Relaxed structures: ScTiN2

In ScTiN2, every Ti atom was replaced by Al, Ga or In. Each began in the structure of ScTiN2, and the atoms and the lattice relaxed within its symmetry.

ScAlN2 (Pmmn), held on the lattice of ScTiN2, relaxed in PBE (VASP):
{"group": "Pmmn", "origin": 2, "cell": {"a": 3.08, "b": 4.382, "c": 6.198}, "sites": [["Al", "2a", 0.25, 0.25, 0.1204], ["N", "2b", 0.25, 0.75, 0.1046], ["N", "2b", 0.25, 0.75, 0.6393], ["Sc", "2a", 0.25, 0.25, 0.6352]]}
